Cubic Ni4TiSiO8 from first principles

The starting structure is that of Ni4TiGeO8 (F-43m), with Ge replaced by Si.

VASP relaxed the atoms and the lattice in PBE+U, with PBE PAW potentials (O, Si, Ti_pv, Ni_pv), a 520 eV cutoff, Gaussian smearing of 0.05 eV, U = 6.2 eV on Ni d and 5×5×5 k-points along the computed cell's own vectors. r2SCAN was run once at that geometry, with no U, from the same starting spins. The spins are collinear and spin–orbit coupling is left out, so no moment has an orbital part. An atom's moment is the part within a sphere round it, so the atoms' moments needn't add up to the cell's. In a test, such moments on V to Ni lay typically 0.2 to 0.4 μB from measured ordered moments. In a test, a search of spin orders like the one below ended with antiparallel spins for three in four known antiferromagnets, and with parallel ones for seven in eight ferromagnets.

Computing times, on virtual CPUs of a shared Intel Xeon server
Method | k-points | Work | Runs | Total CPU time
PBE+U (VASP) | 5×5×5 | 1 cell of 14 atoms, relaxed | 5 | 1.9 h
r2SCAN (VASP) | 5×5×5 | 1 cell of 14 atoms, fixed geometry | 1 | 7.3 min
A total includes any relaxation, mostly from another method's geometry, and further runs for band edges, spin states, other properties or references, whose cells and meshes can differ.

The PBE+U formation energy is against the pure elements, each relaxed by the same method but with no U on Ni. It includes the fitted corrections of Wang et al. (2021) that the Materials Project uses: −0.687 eV for each O and −2.541 eV for each Ni. In a test on known compounds, such values lay typically 0.05 eV per atom from measured enthalpies, and over 0.18 in one case of ten. It doesn't show whether the crystal is stable against other compounds.

The crystal is cubic, F-43m (No. 216), with a = 8.272 Å. These and the sites are of the conventional cell, and the computed one has 14 atoms.

Element | Site | Position | Spin moment in PBE+U (μB) | Spin moment in r2SCAN (μB)
O | 16e | 0.1282, 0.1282, 0.8718 | 0.08 | 0.13
O | 16e | 0.1324, 0.1324, 0.3676 | 0.08 | 0.12
Si | 4c | 1/4, 1/4, 1/4 | 0.02 | 0.02
Ti | 4a | 0, 0, 0 | 0.13 | 0.15
Ni | 16e | 0.1247, 0.1247, 0.6247 | 1.78 | 1.67

Net spin moment of the 14-atom cell: PBE+U gives 8.00 μB, r2SCAN gives 7.99 μB
Formation energy: PBE+U gives −2.160 eV/atom
Volume: PBE+U gives 10.11 Å³ per atom

In PBE+U the state given has parallel spins, and a gap at the computed k-points. Its spins started with sizes of 0.6 μB on Ti and 3 μB on Ni. The crystal was first relaxed from a start with parallel spins, and two other patterns of signs were then tried at that geometry. The first state is the one given. The nearest other had antiparallel spins that cancel, and lay within 1 meV per atom of Ni of it, above or below. So small a difference leaves the true order open. The relaxation kept the symmetry of the atoms and their starting spins. Any distortions of under 0.02 Å were then averaged out.